Relaxed structures: CdZnAl4O8

One point defect at a time was put into CdZnAl4O8: O vacancy (next to 3 Al and 1 Cd); Li interstitial. The perfect cell has 28 atoms. Its lattice was held, and the atoms relaxed.

A neutral O vacancy (next to 3 Al and 1 Cd) in CdZnAl4O8 (F-43m), 28-atom cell, relaxed in PBE (VASP):
27
Lattice="4.1685 0 4.1685 4.1685 0 -4.1685 0 8.3371 0" pbc="T T T"
O 5.08 0.92 -3.253
O 3.277 7.472 -3.277
Al 3.159 1.042 -3.159
Al 5.19 7.346 -3.096
O 3.017 3.004 -3.017
O 5.283 5.341 -2.959
Cd 2.073 6.214 -2.073
O 2.994 1.142 -1.185
O 1.183 2.98 -1.183
Al 3.149 3.061 -1.102
O 7.128 5.341 -1.115
O 5.296 7.141 -1.128
Al 1.018 1.026 -1.018
Al 5.169 5.163 -1
Al 7.265 7.346 -1.021
O 7.422 0.92 -0.912
O 5.024 3.211 -0.855
O 0.857 7.455 -0.857
O 3.229 4.946 -0.784
Zn 4.166 0.03 0.002
Zn 0.031 4.159 -0.031
O 4.953 4.946 0.94
Al 5.271 3.061 1.019
Al 3.069 5.245 1.1
O 5.354 1.142 1.175
O 2.983 7.164 1.186
Cd 2.448 2.436 1.72

A neutral Li interstitial in CdZnAl4O8 (F-43m), 28-atom cell, spin-polarized, relaxed in PBE (VASP):
29
Lattice="4.1685 0 4.1685 4.1685 0 -4.1685 0 8.3371 0" pbc="T T T"
Zn 4.591 3.516 -3.546
Al 5.187 7.306 -3.147
O 5.276 5.356 -3.046
Cd 2.251 6.257 -2.181
Cd 6.219 2.052 -2.018
O 2.965 1.113 -1.162
O 7.079 5.372 -1.175
O 5.266 7.167 -1.178
Al 7.223 7.314 -1.09
Al 3.089 3.083 -0.976
Al 5.19 5.216 -0.965
O 5.002 3.309 -0.808
O 3.251 5.023 -0.827
Zn 4.129 8.323 0.013
O 0.866 0.836 0.835
O 7.461 7.498 0.799
O 3.261 3.282 0.91
Al 7.254 1.008 1.039
O 4.983 5.059 0.982
Al 5.145 3.116 1.081
Al 3.072 5.208 1.072
O 5.299 1.12 1.18
O 7.055 2.932 1.244
O 2.943 7.173 1.151
O 5.312 2.99 3.018
Al 5.193 0.957 3.103
O 5.012 7.332 3.243
O 3.297 0.85 3.275
Li 4.69 5.288 3.342
